Relaxed structures from a DFT study of interstitial H in MoSe2 (P63/mmc)

They can include metastable forms and reference structures, such as a clean host or a free molecule. Learned potentials proposed many of the starting structures, and made any amorphous part.

A periodic cell (HMo18Se36, net moment 1 μB), relaxed in HSE06:
55
Lattice="9.916 0 0 4.958 8.5875 0 0 0 13.0926" pbc="T T T"
Se 1.653 0.947 1.648
Se 4.957 0.949 1.647
Se 8.264 0.949 1.648
Se 3.304 3.81 1.649
Se 6.61 3.811 1.649
Se 9.917 3.81 1.649
Se 4.957 6.672 1.649
Se 8.264 6.673 1.649
Se 11.568 6.676 1.649
Mo 3.3 1.897 3.284
Mo 6.607 1.898 3.284
Mo 9.913 1.897 3.284
Mo 4.953 4.76 3.284
Mo 8.26 4.76 3.284
Mo 11.565 4.763 3.284
Mo 6.607 7.623 3.284
Mo 9.912 7.625 3.284
Mo 13.218 7.625 3.284
Se 1.653 0.946 4.92
Se 4.957 0.949 4.92
Se 8.264 0.948 4.92
Se 3.304 3.809 4.919
Se 6.611 3.81 4.919
Se 9.917 3.809 4.92
Se 4.957 6.672 4.919
Se 8.264 6.672 4.919
Se 11.568 6.675 4.919
Se 6.612 7.534 8.145
Se 3.288 1.901 8.202
Se 6.617 1.903 8.198
Se 9.947 1.899 8.203
Se 4.951 4.745 8.18
Se 8.273 4.751 8.188
Se 11.571 4.859 8.158
Se 9.902 7.648 8.194
Se 13.241 7.645 8.196
Mo 1.667 0.759 9.83
Mo 4.96 0.956 9.83
Mo 8.282 0.956 9.83
H 11.578 3.043 9.829
Mo 6.612 3.817 9.83
Mo 3.285 3.873 9.83
Mo 9.954 3.869 9.83
Mo 4.968 6.641 9.83
Mo 8.266 6.651 9.83
Mo 11.574 6.724 9.83
Se 3.288 1.9 11.458
Se 6.617 1.902 11.462
Se 9.948 1.898 11.457
Se 4.952 4.745 11.48
Se 8.274 4.75 11.472
Se 11.571 4.858 11.502
Se 6.613 7.533 11.515
Se 9.903 7.647 11.466
Se 13.241 7.644 11.464

A periodic cell (HMo18Se36, charge -1), relaxed in HSE06:
55
Lattice="9.916 0 0 4.958 8.5875 0 0 0 13.0926" pbc="T T T"
Se 1.652 0.944 1.645
Se 4.956 0.949 1.644
Se 8.263 0.949 1.644
Se 3.302 3.809 1.648
Se 6.609 3.809 1.647
Se 9.917 3.808 1.648
Se 4.955 6.671 1.649
Se 8.265 6.671 1.648
Se 11.568 6.676 1.647
Mo 3.299 1.896 3.284
Mo 6.607 1.898 3.284
Mo 9.913 1.895 3.284
Mo 4.952 4.758 3.285
Mo 8.26 4.759 3.284
Mo 11.564 4.764 3.285
Mo 6.607 7.621 3.285
Mo 9.912 7.626 3.284
Mo 13.216 7.626 3.284
Se 1.653 0.944 4.923
Se 4.956 0.949 4.923
Se 8.263 0.949 4.923
Se 3.302 3.807 4.922
Se 6.611 3.808 4.92
Se 9.917 3.808 4.921
Se 4.955 6.671 4.92
Se 8.266 6.671 4.921
Se 11.568 6.678 4.921
Se 6.615 7.491 8.086
Se 3.228 1.907 8.24
Se 6.612 1.894 8.19
Se 9.993 1.905 8.23
Se 4.961 4.742 8.178
Se 8.266 4.742 8.192
Se 11.567 4.892 8.153
Se 9.89 7.661 8.205
Se 13.256 7.659 8.203
Mo 1.661 0.619 9.829
Mo 4.945 0.976 9.831
Mo 8.292 0.976 9.828
H 11.614 3.085 9.827
Mo 6.61 3.798 9.83
Mo 3.278 3.919 9.831
Mo 9.969 3.891 9.831
Mo 5.014 6.635 9.83
Mo 8.226 6.644 9.831
Mo 11.581 6.743 9.83
Se 3.23 1.906 11.421
Se 9.992 1.904 11.428
Se 6.614 1.893 11.469
Se 4.962 4.742 11.483
Se 8.266 4.742 11.469
Se 11.568 4.892 11.508
Se 9.891 7.661 11.457
Se 13.257 7.66 11.455
Se 6.616 7.493 11.575

A periodic cell (HMo18Se36, net moment 1 μB), relaxed in HSE06:
55
Lattice="9.916 0 0 4.958 8.5875 0 0 0 13.0926" pbc="T T T"
Se 1.66 0.977 1.623
Se 4.967 0.977 1.623
Se 8.273 0.976 1.623
Se 3.313 3.838 1.623
Se 6.621 3.839 1.623
Se 9.925 3.842 1.623
Se 4.967 6.7 1.622
Se 8.272 6.703 1.621
Se 11.578 6.702 1.621
Mo 3.31 1.926 3.258
Mo 6.617 1.927 3.258
Mo 9.921 1.929 3.258
Mo 4.963 4.788 3.258
Mo 8.268 4.791 3.258
Mo 11.574 4.791 3.258
Mo 6.615 7.651 3.258
Mo 9.921 7.652 3.258
Mo 13.227 7.651 3.258
Se 1.66 0.976 4.893
Se 4.967 0.976 4.893
Se 8.274 0.976 4.893
Se 3.314 3.838 4.893
Se 6.621 3.838 4.893
Se 9.925 3.842 4.893
Se 4.967 6.7 4.894
Se 8.272 6.702 4.894
Se 11.579 6.702 4.894
Se 9.923 2.022 8.133
Se 4.965 4.698 8.12
Se 3.303 1.909 8.155
Se 6.624 1.915 8.162
Se 8.255 4.812 8.169
Se 11.592 4.809 8.17
Se 6.598 7.652 8.175
Se 9.927 7.655 8.172
Se 13.257 7.65 8.177
H 9.926 0.205 9.804
Mo 1.637 1.036 9.804
Mo 4.964 0.98 9.804
Mo 8.305 1.032 9.804
Mo 3.319 3.807 9.804
Mo 6.619 3.815 9.804
Mo 9.926 3.887 9.804
Mo 4.977 6.513 9.804
Mo 8.27 6.709 9.804
Mo 11.591 6.708 9.804
Se 6.625 1.915 11.446
Se 8.256 4.812 11.44
Se 11.592 4.809 11.438
Se 13.257 7.649 11.431
Se 6.598 7.652 11.432
Se 9.927 7.654 11.436
Se 3.303 1.909 11.454
Se 9.923 2.022 11.476
Se 4.965 4.698 11.489

A periodic cell (HMo18Se36, charge +1), relaxed in DD-RSH-CAM:
55
Lattice="9.916 0 0 4.958 8.5875 0 0 0 13.0926" pbc="T T T"
Se 1.662 0.98 1.623
Se 4.967 0.981 1.623
Se 8.272 0.981 1.623
Se 3.315 3.842 1.623
Se 6.62 3.843 1.623
Se 9.925 3.843 1.623
Se 4.967 6.705 1.623
Se 8.272 6.705 1.624
Se 11.578 6.705 1.624
Mo 3.311 1.93 3.258
Mo 6.615 1.93 3.258
Mo 9.921 1.93 3.258
Mo 4.963 4.792 3.258
Mo 8.268 4.792 3.258
Mo 11.574 4.792 3.258
Mo 6.615 7.655 3.259
Mo 9.921 7.655 3.258
Mo 13.226 7.655 3.258
Se 1.662 0.98 4.894
Se 4.968 0.98 4.894
Se 8.272 0.98 4.893
Se 3.315 3.842 4.894
Se 6.62 3.842 4.894
Se 9.925 3.842 4.893
Se 4.967 6.705 4.894
Se 8.273 6.705 4.894
Se 11.578 6.704 4.893
Se 9.924 1.959 8.146
Se 6.644 7.64 8.145
Se 13.201 7.638 8.144
Se 3.312 1.932 8.162
Se 6.619 1.931 8.165
Se 4.967 4.794 8.165
Se 8.274 4.795 8.16
Se 11.579 4.792 8.162
Se 9.924 7.658 8.163
H 0.019 0.03 9.815
Mo 1.669 0.983 9.805
Mo 4.967 0.98 9.805
Mo 8.272 0.973 9.806
Mo 3.314 3.841 9.805
Mo 6.632 3.848 9.806
Mo 9.93 3.851 9.805
Mo 4.965 6.706 9.805
Mo 8.284 6.703 9.805
Mo 11.574 6.7 9.806
Se 3.314 1.932 11.449
Se 6.62 1.93 11.446
Se 4.967 4.793 11.446
Se 8.275 4.795 11.45
Se 11.578 4.79 11.449
Se 9.924 7.657 11.448
Se 9.924 1.961 11.466
Se 6.645 7.639 11.465
Se 13.202 7.638 11.467

A periodic cell (HMo18Se36, net moment 1 μB), relaxed in DD-RSH-CAM:
55
Lattice="9.916 0 0 4.958 8.5875 0 0 0 13.0926" pbc="T T T"
Se 1.653 0.947 1.647
Se 4.957 0.95 1.647
Se 8.264 0.949 1.647
Se 3.304 3.811 1.648
Se 6.61 3.811 1.648
Se 9.917 3.81 1.648
Se 4.957 6.673 1.648
Se 8.264 6.673 1.648
Se 11.568 6.676 1.648
Mo 3.3 1.897 3.284
Mo 6.607 1.898 3.284
Mo 9.913 1.897 3.284
Mo 4.953 4.76 3.284
Mo 8.26 4.76 3.284
Mo 11.564 4.763 3.284
Mo 6.607 7.623 3.284
Mo 9.912 7.625 3.284
Mo 13.218 7.625 3.284
Se 1.653 0.947 4.921
Se 4.958 0.949 4.921
Se 8.264 0.949 4.921
Se 3.304 3.809 4.92
Se 6.611 3.81 4.92
Se 9.917 3.81 4.92
Se 4.958 6.672 4.92
Se 8.265 6.673 4.92
Se 11.569 6.676 4.92
Se 6.612 7.535 8.146
Se 3.29 1.9 8.199
Se 6.617 1.903 8.197
Se 9.945 1.899 8.2
Se 4.95 4.745 8.179
Se 8.273 4.751 8.188
Se 11.57 4.858 8.157
Se 9.903 7.647 8.193
Se 13.241 7.644 8.195
Mo 1.667 0.765 9.83
Mo 4.96 0.956 9.83
Mo 8.282 0.956 9.83
H 11.577 3.036 9.829
Mo 6.611 3.818 9.83
Mo 3.285 3.872 9.83
Mo 9.955 3.867 9.83
Mo 4.967 6.641 9.83
Mo 8.268 6.652 9.83
Mo 11.574 6.723 9.83
Se 3.291 1.9 11.461
Se 6.618 1.902 11.463
Se 9.946 1.898 11.46
Se 4.951 4.744 11.482
Se 8.273 4.75 11.473
Se 11.571 4.857 11.503
Se 6.612 7.535 11.515
Se 9.903 7.647 11.467
Se 13.241 7.644 11.465

A periodic cell (HMo18Se36, charge -1), relaxed in DD-RSH-CAM:
55
Lattice="9.916 0 0 4.958 8.5875 0 0 0 13.0926" pbc="T T T"
Se 1.652 0.944 1.644
Se 4.956 0.949 1.643
Se 8.263 0.949 1.643
Se 3.301 3.81 1.648
Se 6.609 3.81 1.646
Se 9.918 3.809 1.648
Se 4.955 6.671 1.648
Se 8.264 6.672 1.647
Se 11.568 6.676 1.646
Mo 3.299 1.895 3.284
Mo 6.607 1.899 3.284
Mo 9.913 1.894 3.284
Mo 4.953 4.757 3.285
Mo 8.259 4.759 3.284
Mo 11.564 4.765 3.285
Mo 6.607 7.622 3.284
Mo 9.912 7.626 3.284
Mo 13.216 7.627 3.284
Se 1.653 0.945 4.924
Se 4.957 0.95 4.924
Se 8.263 0.949 4.924
Se 3.301 3.807 4.923
Se 6.611 3.809 4.921
Se 9.917 3.808 4.922
Se 4.956 6.671 4.921
Se 8.266 6.672 4.922
Se 11.568 6.678 4.922
Se 6.615 7.494 8.088
Se 3.232 1.904 8.236
Se 6.612 1.895 8.189
Se 9.99 1.902 8.226
Se 4.959 4.744 8.178
Se 8.267 4.744 8.192
Se 11.567 4.888 8.153
Se 9.891 7.661 8.203
Se 13.254 7.658 8.201
Mo 1.661 0.626 9.829
Mo 4.946 0.974 9.831
Mo 8.29 0.974 9.828
H 11.615 3.076 9.827
Mo 6.609 3.801 9.83
Mo 3.278 3.917 9.831
Mo 9.971 3.887 9.831
Mo 5.011 6.639 9.831
Mo 8.229 6.649 9.831
Mo 11.58 6.74 9.83
Se 3.234 1.904 11.425
Se 9.988 1.901 11.432
Se 6.614 1.895 11.469
Se 4.961 4.743 11.484
Se 8.266 4.744 11.469
Se 11.567 4.889 11.508
Se 9.893 7.661 11.459
Se 13.255 7.66 11.457
Se 6.616 7.497 11.574

A periodic cell (HMo18Se36, net moment 1 μB), relaxed in DD-RSH-CAM:
55
Lattice="9.916 0 0 4.958 8.5875 0 0 0 13.0926" pbc="T T T"
Se 1.66 0.977 1.622
Se 4.967 0.977 1.622
Se 8.274 0.976 1.622
Se 3.313 3.839 1.622
Se 6.621 3.839 1.622
Se 9.925 3.842 1.622
Se 4.967 6.701 1.621
Se 8.272 6.703 1.62
Se 11.578 6.703 1.621
Mo 3.31 1.926 3.258
Mo 6.617 1.927 3.258
Mo 9.921 1.929 3.258
Mo 4.963 4.789 3.258
Mo 8.268 4.791 3.258
Mo 11.574 4.791 3.258
Mo 6.615 7.651 3.258
Mo 9.921 7.652 3.258
Mo 13.227 7.651 3.258
Se 1.66 0.976 4.894
Se 4.968 0.976 4.894
Se 8.274 0.976 4.894
Se 3.314 3.838 4.894
Se 6.621 3.839 4.894
Se 9.925 3.842 4.894
Se 4.968 6.7 4.895
Se 8.272 6.703 4.895
Se 11.579 6.702 4.895
Se 9.922 2.021 8.132
Se 4.964 4.7 8.121
Se 3.301 1.909 8.153
Se 6.624 1.915 8.162
Se 8.255 4.811 8.168
Se 11.592 4.808 8.169
Se 6.6 7.652 8.172
Se 9.927 7.655 8.171
Se 13.254 7.65 8.173
H 9.927 0.197 9.803
Mo 1.637 1.034 9.804
Mo 4.963 0.981 9.804
Mo 8.306 1.031 9.804
Mo 3.318 3.806 9.804
Mo 6.62 3.816 9.804
Mo 9.927 3.887 9.804
Mo 4.977 6.519 9.804
Mo 8.27 6.709 9.804
Mo 11.591 6.708 9.804
Se 6.624 1.915 11.447
Se 8.256 4.811 11.441
Se 11.592 4.808 11.439
Se 13.255 7.649 11.434
Se 6.601 7.651 11.435
Se 9.927 7.654 11.437
Se 3.302 1.908 11.455
Se 9.923 2.02 11.477
Se 4.965 4.699 11.488

A periodic cell (HMo18Se36, charge +1), relaxed in HSE06:
55
Lattice="9.916 0 0 4.958 8.5875 0 0 0 13.0926" pbc="T T T"
Se 1.636 0.936 1.624
Se 4.942 0.936 1.624
Se 8.247 0.936 1.624
Se 3.289 3.798 1.624
Se 6.594 3.799 1.624
Se 9.9 3.798 1.624
Se 4.942 6.661 1.624
Se 8.247 6.661 1.624
Se 11.552 6.661 1.624
Mo 3.282 1.882 3.259
Mo 6.587 1.883 3.258
Mo 9.893 1.882 3.259
Mo 4.935 4.745 3.258
Mo 8.24 4.745 3.258
Mo 11.546 4.745 3.258
Mo 6.588 7.607 3.258
Mo 9.893 7.607 3.258
Mo 13.198 7.607 3.258
Se 1.636 0.935 4.893
Se 4.942 0.935 4.893
Se 8.247 0.935 4.892
Se 3.289 3.798 4.893
Se 6.595 3.798 4.893
Se 9.9 3.798 4.893
Se 4.942 6.66 4.893
Se 8.247 6.66 4.893
Se 11.552 6.66 4.892
Se 3.313 1.87 8.147
Se 9.871 1.87 8.146
Se 11.55 4.779 8.148
Se 6.593 1.89 8.165
Se 4.939 4.748 8.165
Se 8.248 4.751 8.166
Se 6.594 7.613 8.165
Se 9.902 7.614 8.164
Se 13.205 7.611 8.166
Mo 1.636 0.939 9.806
Mo 4.955 0.939 9.806
Mo 8.244 0.936 9.805
H 1.658 2.865 9.805
Mo 3.297 3.801 9.806
Mo 6.598 3.805 9.806
Mo 9.901 3.795 9.806
Mo 4.947 6.662 9.806
Mo 8.259 6.669 9.806
Mo 11.559 6.669 9.806
Se 6.594 1.889 11.445
Se 4.939 4.748 11.446
Se 8.248 4.75 11.445
Se 6.595 7.612 11.446
Se 9.902 7.614 11.447
Se 13.206 7.611 11.445
Se 3.314 1.869 11.465
Se 9.871 1.869 11.465
Se 11.55 4.779 11.464

A periodic cell (HMo18Se36, charge -1), relaxed in r2SCAN+rVV10:
55
Lattice="9.916 0 0 4.958 8.5875 0 0 0 13.0926" pbc="T T T"
Se 1.651 0.944 1.621
Se 4.958 0.949 1.62
Se 8.261 0.951 1.621
Se 3.3 3.809 1.628
Se 6.609 3.812 1.622
Se 9.919 3.81 1.628
Se 4.957 6.671 1.626
Se 8.262 6.673 1.623
Se 11.568 6.679 1.623
Mo 3.301 1.894 3.283
Mo 6.607 1.906 3.283
Mo 9.913 1.895 3.284
Mo 4.954 4.757 3.285
Mo 8.26 4.762 3.283
Mo 11.566 4.771 3.286
Mo 6.608 7.627 3.285
Mo 9.912 7.629 3.283
Mo 13.219 7.63 3.283
Se 1.654 0.946 4.945
Se 4.961 0.951 4.946
Se 8.262 0.952 4.947
Se 3.301 3.807 4.944
Se 6.614 3.813 4.942
Se 9.92 3.81 4.943
Se 4.959 6.672 4.944
Se 8.267 6.673 4.946
Se 11.57 6.683 4.943
Se 11.57 4.863 8.134
Se 6.61 7.529 8.085
Se 3.254 1.889 8.195
Se 6.606 1.896 8.164
Se 9.96 1.905 8.176
Se 4.964 4.747 8.161
Se 8.271 4.758 8.172
Se 9.903 7.648 8.171
Se 13.24 7.652 8.177
Mo 1.638 0.701 9.829
Mo 4.956 0.955 9.832
Mo 8.28 0.977 9.828
H 11.606 2.996 9.824
Mo 6.611 3.795 9.83
Mo 3.295 3.892 9.83
Mo 9.963 3.863 9.831
Mo 5.005 6.653 9.832
Mo 8.238 6.673 9.831
Mo 11.575 6.722 9.831
Se 3.258 1.889 11.465
Se 6.611 1.897 11.496
Se 9.959 1.903 11.48
Se 4.967 4.747 11.502
Se 8.272 4.758 11.488
Se 11.572 4.863 11.528
Se 9.907 7.648 11.493
Se 13.243 7.654 11.481
Se 6.615 7.535 11.579

A periodic cell (HMo18Se36, charge +1), relaxed in DD-RSH-CAM:
55
Lattice="9.916 0 0 4.958 8.5875 0 0 0 13.0926" pbc="T T T"
Se 1.637 0.936 1.623
Se 4.942 0.936 1.624
Se 8.247 0.936 1.624
Se 3.289 3.798 1.623
Se 6.594 3.799 1.623
Se 9.9 3.798 1.623
Se 4.942 6.661 1.623
Se 8.247 6.661 1.623
Se 11.552 6.661 1.623
Mo 3.282 1.882 3.259
Mo 6.587 1.883 3.259
Mo 9.893 1.882 3.259
Mo 4.935 4.745 3.258
Mo 8.24 4.745 3.258
Mo 11.546 4.745 3.258
Mo 6.588 7.607 3.259
Mo 9.893 7.607 3.258
Mo 13.198 7.607 3.258
Se 1.637 0.935 4.894
Se 4.942 0.935 4.893
Se 8.247 0.935 4.893
Se 3.289 3.798 4.894
Se 6.595 3.798 4.894
Se 9.9 3.798 4.894
Se 4.942 6.66 4.894
Se 8.247 6.66 4.894
Se 11.553 6.66 4.893
Se 3.314 1.87 8.144
Se 9.87 1.87 8.143
Se 11.55 4.78 8.145
Se 6.593 1.89 8.164
Se 4.938 4.748 8.164
Se 8.248 4.751 8.165
Se 6.594 7.614 8.165
Se 9.902 7.614 8.163
Se 13.205 7.611 8.164
Mo 1.636 0.942 9.806
Mo 4.956 0.939 9.806
Mo 8.244 0.935 9.805
H 1.659 2.865 9.806
Mo 3.295 3.8 9.806
Mo 6.598 3.804 9.805
Mo 9.903 3.794 9.806
Mo 4.946 6.663 9.806
Mo 8.26 6.67 9.806
Mo 11.56 6.669 9.806
Se 6.594 1.889 11.447
Se 4.938 4.747 11.447
Se 8.249 4.75 11.446
Se 6.594 7.613 11.446
Se 9.902 7.614 11.448
Se 13.206 7.611 11.447
Se 3.315 1.869 11.467
Se 9.87 1.869 11.467
Se 11.55 4.779 11.467

A periodic cell (HMo18Se36, atomic moments summing to 0.9 μB), relaxed in r2SCAN+rVV10:
55
Lattice="9.916 0 0 4.958 8.5875 0 0 0 13.0926" pbc="T T T"
Se 1.658 0.959 1.604
Se 4.963 0.959 1.604
Se 8.268 0.959 1.605
Se 3.31 3.822 1.605
Se 6.615 3.822 1.604
Se 9.92 3.821 1.604
Se 4.963 6.685 1.605
Se 8.267 6.684 1.604
Se 11.571 6.683 1.605
Mo 3.305 1.907 3.262
Mo 6.61 1.906 3.262
Mo 9.916 1.906 3.262
Mo 4.957 4.77 3.262
Mo 8.262 4.769 3.262
Mo 11.567 4.768 3.262
Mo 6.61 7.632 3.262
Mo 9.914 7.632 3.262
Mo 13.219 7.631 3.262
Se 1.659 0.959 4.92
Se 4.964 0.959 4.919
Se 8.269 0.958 4.919
Se 3.311 3.822 4.919
Se 6.616 3.821 4.92
Se 9.921 3.82 4.92
Se 4.963 6.685 4.918
Se 8.268 6.683 4.919
Se 11.572 6.682 4.918
Se 3.352 1.928 8.121
Se 6.628 1.91 8.144
Se 9.921 1.912 8.143
Se 4.97 4.772 8.141
Se 6.619 7.629 8.149
Se 13.172 7.601 8.12
Se 8.269 4.769 8.15
Se 11.57 4.755 8.153
Se 9.906 7.635 8.155
Mo 8.241 0.914 9.81
Mo 1.76 1.019 9.809
Mo 4.981 0.972 9.809
Mo 3.332 3.822 9.809
Mo 6.626 3.823 9.809
Mo 9.929 3.819 9.808
Mo 4.909 6.664 9.809
Mo 8.273 6.683 9.81
Mo 11.555 6.669 9.809
H 4.953 8.571 9.809
Se 3.353 1.928 11.497
Se 6.627 1.909 11.474
Se 9.922 1.912 11.474
Se 4.971 4.772 11.477
Se 8.27 4.768 11.469
Se 11.571 4.754 11.464
Se 6.618 7.628 11.471
Se 9.906 7.635 11.465
Se 13.173 7.6 11.499
